Relaxed structures: Ti2Co3NiAl6

Hydrostatic pressure was applied to Ti2Co3NiAl6. The atoms and the lattice relaxed at each pressure.

Ti2Co3NiAl6 (I4mm), relaxed in optB86b-vdW (VASP):
{"group": "I4mm", "cell": {"a": 3.988, "c": 19.615}, "sites": [["Al", "4b", 0, 0.5, 0.1025], ["Al", "4b", 0, 0.5, 0.249], ["Al", "4b", 0, 0.5, 0.3985], ["Co", "2a", 0, 0, 0.1758], ["Co", "2a", 0, 0, 0.6763], ["Co", "2a", 0, 0, 0.8239], ["Ni", "2a", 0, 0, 0.3231], ["Ti", "2a", 0, 0, 0.5022], ["Ti", "2a", 0, 0, 0.9986]]}

Ti2Co3NiAl6 (I4mm), relaxed in OFR2 (VASP):
{"group": "I4mm", "cell": {"a": 3.964, "c": 19.543}, "sites": [["Al", "4b", 0, 0.5, 0.1029], ["Al", "4b", 0, 0.5, 0.2491], ["Al", "4b", 0, 0.5, 0.3981], ["Co", "2a", 0, 0, 0.1761], ["Co", "2a", 0, 0, 0.6766], ["Co", "2a", 0, 0, 0.8236], ["Ni", "2a", 0, 0, 0.3228], ["Ti", "2a", 0, 0, 0.5021], ["Ti", "2a", 0, 0, 0.9986]]}

Ti2Co3NiAl6 (I4mm), relaxed in HSE06 (our DFT code):
{"group": "I4mm", "cell": {"a": 3.951, "c": 19.699}, "sites": [["Al", "4b", 0, 0.5, 0.1033], ["Al", "4b", 0, 0.5, 0.2488], ["Al", "4b", 0, 0.5, 0.3987], ["Co", "2a", 0, 0, 0.1765], ["Co", "2a", 0, 0, 0.6773], ["Co", "2a", 0, 0, 0.8231], ["Ni", "2a", 0, 0, 0.3223], ["Ti", "2a", 0, 0, 0.5024], ["Ti", "2a", 0, 0, 0.9968]]}

Ti2Co3NiAl6 (I4mm), relaxed in HISS (our DFT code):
{"group": "I4mm", "cell": {"a": 3.934, "c": 19.626}, "sites": [["Al", "4b", 0, 0.5, 0.1039], ["Al", "4b", 0, 0.5, 0.2486], ["Al", "4b", 0, 0.5, 0.3986], ["Co", "2a", 0, 0, 0.1767], ["Co", "2a", 0, 0, 0.6777], ["Co", "2a", 0, 0, 0.8229], ["Ni", "2a", 0, 0, 0.3219], ["Ti", "2a", 0, 0, 0.5027], ["Ti", "2a", 0, 0, 0.9957]]}

Ti2Co3NiAl6 (I4mm), relaxed in optB88-vdW (CP2K):
{"group": "I4mm", "cell": {"a": 3.988, "c": 19.767}, "sites": [["Al", "4b", 0, 0.5, 0.1029], ["Al", "4b", 0, 0.5, 0.2488], ["Al", "4b", 0, 0.5, 0.3984], ["Co", "2a", 0, 0, 0.176], ["Co", "2a", 0, 0, 0.6767], ["Co", "2a", 0, 0, 0.8235], ["Ni", "2a", 0, 0, 0.3225], ["Ti", "2a", 0, 0, 0.5024], ["Ti", "2a", 0, 0, 0.9986]]}

Ti2Co3NiAl6 (I4mm), at 1.5 GPa, relaxed in r2SCAN (our DFT code):
{"group": "I4mm", "cell": {"a": 3.964, "c": 19.536}, "sites": [["Al", "4b", 0, 0.5, 0.103], ["Al", "4b", 0, 0.5, 0.2491], ["Al", "4b", 0, 0.5, 0.3981], ["Co", "2a", 0, 0, 0.1761], ["Co", "2a", 0, 0, 0.6766], ["Co", "2a", 0, 0, 0.8236], ["Ni", "2a", 0, 0, 0.3228], ["Ti", "2a", 0, 0, 0.502], ["Ti", "2a", 0, 0, 0.9985]]}

Ti2Co3NiAl6 (I4mm), at 1.5 GPa, relaxed in PBEsol (our DFT code):
{"group": "I4mm", "cell": {"a": 3.959, "c": 19.447}, "sites": [["Al", "4b", 0, 0.5, 0.1025], ["Al", "4b", 0, 0.5, 0.2491], ["Al", "4b", 0, 0.5, 0.3985], ["Co", "2a", 0, 0, 0.1757], ["Co", "2a", 0, 0, 0.6762], ["Co", "2a", 0, 0, 0.824], ["Ni", "2a", 0, 0, 0.3232], ["Ti", "2a", 0, 0, 0.5021], ["Ti", "2a", 0, 0, 0.9986]]}

Ti2Co3NiAl6 (I4mm), at 1.5 GPa, relaxed in OFR2 (VASP):
{"group": "I4mm", "cell": {"a": 3.953, "c": 19.471}, "sites": [["Al", "4b", 0, 0.5, 0.1028], ["Al", "4b", 0, 0.5, 0.2491], ["Al", "4b", 0, 0.5, 0.3982], ["Co", "2a", 0, 0, 0.176], ["Co", "2a", 0, 0, 0.6765], ["Co", "2a", 0, 0, 0.8237], ["Ni", "2a", 0, 0, 0.323], ["Ti", "2a", 0, 0, 0.5021], ["Ti", "2a", 0, 0, 0.9986]]}

Ti2Co3NiAl6 (I4mm), at 1.5 GPa, relaxed in HSE06 (our DFT code):
{"group": "I4mm", "cell": {"a": 3.94, "c": 19.617}, "sites": [["Al", "4b", 0, 0.5, 0.1031], ["Al", "4b", 0, 0.5, 0.2488], ["Al", "4b", 0, 0.5, 0.3989], ["Co", "2a", 0, 0, 0.1764], ["Co", "2a", 0, 0, 0.6771], ["Co", "2a", 0, 0, 0.8232], ["Ni", "2a", 0, 0, 0.3224], ["Ti", "2a", 0, 0, 0.5024], ["Ti", "2a", 0, 0, 0.9969]]}

Ti2Co3NiAl6 (I4mm), at 1.5 GPa, relaxed in HISS (our DFT code):
{"group": "I4mm", "cell": {"a": 3.924, "c": 19.55}, "sites": [["Al", "4b", 0, 0.5, 0.1037], ["Al", "4b", 0, 0.5, 0.2487], ["Al", "4b", 0, 0.5, 0.3988], ["Co", "2a", 0, 0, 0.1766], ["Co", "2a", 0, 0, 0.6775], ["Co", "2a", 0, 0, 0.823], ["Ni", "2a", 0, 0, 0.3221], ["Ti", "2a", 0, 0, 0.5027], ["Ti", "2a", 0, 0, 0.9958]]}

Ti2Co3NiAl6 (I4mm), at 3 GPa, relaxed in r2SCAN (our DFT code):
{"group": "I4mm", "cell": {"a": 3.953, "c": 19.465}, "sites": [["Al", "4b", 0, 0.5, 0.1028], ["Al", "4b", 0, 0.5, 0.2491], ["Al", "4b", 0, 0.5, 0.3982], ["Co", "2a", 0, 0, 0.176], ["Co", "2a", 0, 0, 0.6765], ["Co", "2a", 0, 0, 0.8237], ["Ni", "2a", 0, 0, 0.3229], ["Ti", "2a", 0, 0, 0.502], ["Ti", "2a", 0, 0, 0.9985]]}

Ti2Co3NiAl6 (I4mm), at 3 GPa, relaxed in PBEsol (our DFT code):
{"group": "I4mm", "cell": {"a": 3.949, "c": 19.369}, "sites": [["Al", "4b", 0, 0.5, 0.1023], ["Al", "4b", 0, 0.5, 0.2491], ["Al", "4b", 0, 0.5, 0.3987], ["Co", "2a", 0, 0, 0.1756], ["Co", "2a", 0, 0, 0.6761], ["Co", "2a", 0, 0, 0.8241], ["Ni", "2a", 0, 0, 0.3233], ["Ti", "2a", 0, 0, 0.5021], ["Ti", "2a", 0, 0, 0.9986]]}

Ti2Co3NiAl6 (I4mm), at 3 GPa, relaxed in OFR2 (VASP):
{"group": "I4mm", "cell": {"a": 3.942, "c": 19.403}, "sites": [["Al", "4b", 0, 0.5, 0.1026], ["Al", "4b", 0, 0.5, 0.2491], ["Al", "4b", 0, 0.5, 0.3984], ["Co", "2a", 0, 0, 0.1759], ["Co", "2a", 0, 0, 0.6764], ["Co", "2a", 0, 0, 0.8238], ["Ni", "2a", 0, 0, 0.3231], ["Ti", "2a", 0, 0, 0.502], ["Ti", "2a", 0, 0, 0.9986]]}

Ti2Co3NiAl6 (I4mm), at 3 GPa, relaxed in HSE06 (our DFT code):
{"group": "I4mm", "cell": {"a": 3.93, "c": 19.546}, "sites": [["Al", "4b", 0, 0.5, 0.103], ["Al", "4b", 0, 0.5, 0.2489], ["Al", "4b", 0, 0.5, 0.399], ["Co", "2a", 0, 0, 0.1763], ["Co", "2a", 0, 0, 0.677], ["Co", "2a", 0, 0, 0.8233], ["Ni", "2a", 0, 0, 0.3225], ["Ti", "2a", 0, 0, 0.5024], ["Ti", "2a", 0, 0, 0.9969]]}

Ti2Co3NiAl6 (I4mm), at 3 GPa, relaxed in HISS (our DFT code):
{"group": "I4mm", "cell": {"a": 3.916, "c": 19.46}, "sites": [["Al", "4b", 0, 0.5, 0.1036], ["Al", "4b", 0, 0.5, 0.2487], ["Al", "4b", 0, 0.5, 0.3989], ["Co", "2a", 0, 0, 0.1765], ["Co", "2a", 0, 0, 0.6774], ["Co", "2a", 0, 0, 0.8231], ["Ni", "2a", 0, 0, 0.3222], ["Ti", "2a", 0, 0, 0.5028], ["Ti", "2a", 0, 0, 0.9959]]}

Ti2Co3NiAl6 (I4mm), at 6 GPa, relaxed in r2SCAN (our DFT code):
{"group": "I4mm", "cell": {"a": 3.933, "c": 19.335}, "sites": [["Al", "4b", 0, 0.5, 0.1025], ["Al", "4b", 0, 0.5, 0.2492], ["Al", "4b", 0, 0.5, 0.3985], ["Co", "2a", 0, 0, 0.1759], ["Co", "2a", 0, 0, 0.6763], ["Co", "2a", 0, 0, 0.8239], ["Ni", "2a", 0, 0, 0.3231], ["Ti", "2a", 0, 0, 0.5019], ["Ti", "2a", 0, 0, 0.9985]]}

Ti2Co3NiAl6 (I4mm), at 6 GPa, relaxed in PBEsol (our DFT code):
{"group": "I4mm", "cell": {"a": 3.928, "c": 19.242}, "sites": [["Al", "4b", 0, 0.5, 0.1021], ["Al", "4b", 0, 0.5, 0.2491], ["Al", "4b", 0, 0.5, 0.399], ["Co", "2a", 0, 0, 0.1755], ["Co", "2a", 0, 0, 0.676], ["Co", "2a", 0, 0, 0.8242], ["Ni", "2a", 0, 0, 0.3235], ["Ti", "2a", 0, 0, 0.502], ["Ti", "2a", 0, 0, 0.9986]]}

Ti2Co3NiAl6 (I4mm), at 6 GPa, relaxed in optB86b-vdW (VASP):
{"group": "I4mm", "cell": {"a": 3.944, "c": 19.331}, "sites": [["Al", "4b", 0, 0.5, 0.102], ["Al", "4b", 0, 0.5, 0.2491], ["Al", "4b", 0, 0.5, 0.3991], ["Co", "2a", 0, 0, 0.1754], ["Co", "2a", 0, 0, 0.6759], ["Co", "2a", 0, 0, 0.8242], ["Ni", "2a", 0, 0, 0.3236], ["Ti", "2a", 0, 0, 0.502], ["Ti", "2a", 0, 0, 0.9987]]}

Ti2Co3NiAl6 (I4mm), at 6 GPa, relaxed in OFR2 (VASP):
{"group": "I4mm", "cell": {"a": 3.922, "c": 19.272}, "sites": [["Al", "4b", 0, 0.5, 0.1024], ["Al", "4b", 0, 0.5, 0.2491], ["Al", "4b", 0, 0.5, 0.3987], ["Co", "2a", 0, 0, 0.1757], ["Co", "2a", 0, 0, 0.6762], ["Co", "2a", 0, 0, 0.824], ["Ni", "2a", 0, 0, 0.3233], ["Ti", "2a", 0, 0, 0.502], ["Ti", "2a", 0, 0, 0.9986]]}

Ti2Co3NiAl6 (I4mm), at 6 GPa, relaxed in HSE06 (our DFT code):
{"group": "I4mm", "cell": {"a": 3.911, "c": 19.406}, "sites": [["Al", "4b", 0, 0.5, 0.1027], ["Al", "4b", 0, 0.5, 0.2489], ["Al", "4b", 0, 0.5, 0.3992], ["Co", "2a", 0, 0, 0.1761], ["Co", "2a", 0, 0, 0.6768], ["Co", "2a", 0, 0, 0.8235], ["Ni", "2a", 0, 0, 0.3227], ["Ti", "2a", 0, 0, 0.5023], ["Ti", "2a", 0, 0, 0.9969]]}

Ti2Co3NiAl6 (I4mm), at 6 GPa, relaxed in HISS (our DFT code):
{"group": "I4mm", "cell": {"a": 3.898, "c": 19.325}, "sites": [["Al", "4b", 0, 0.5, 0.1033], ["Al", "4b", 0, 0.5, 0.2487], ["Al", "4b", 0, 0.5, 0.3991], ["Co", "2a", 0, 0, 0.1763], ["Co", "2a", 0, 0, 0.6772], ["Co", "2a", 0, 0, 0.8232], ["Ni", "2a", 0, 0, 0.3224], ["Ti", "2a", 0, 0, 0.5028], ["Ti", "2a", 0, 0, 0.996]]}

Ti2Co3NiAl6 (I4mm), at 6 GPa, relaxed in optB88-vdW (CP2K):
{"group": "I4mm", "cell": {"a": 3.942, "c": 19.468}, "sites": [["Al", "4b", 0, 0.5, 0.1022], ["Al", "4b", 0, 0.5, 0.2489], ["Al", "4b", 0, 0.5, 0.399], ["Co", "2a", 0, 0, 0.1756], ["Co", "2a", 0, 0, 0.6763], ["Co", "2a", 0, 0, 0.8239], ["Ni", "2a", 0, 0, 0.3231], ["Ti", "2a", 0, 0, 0.5022], ["Ti", "2a", 0, 0, 0.9987]]}
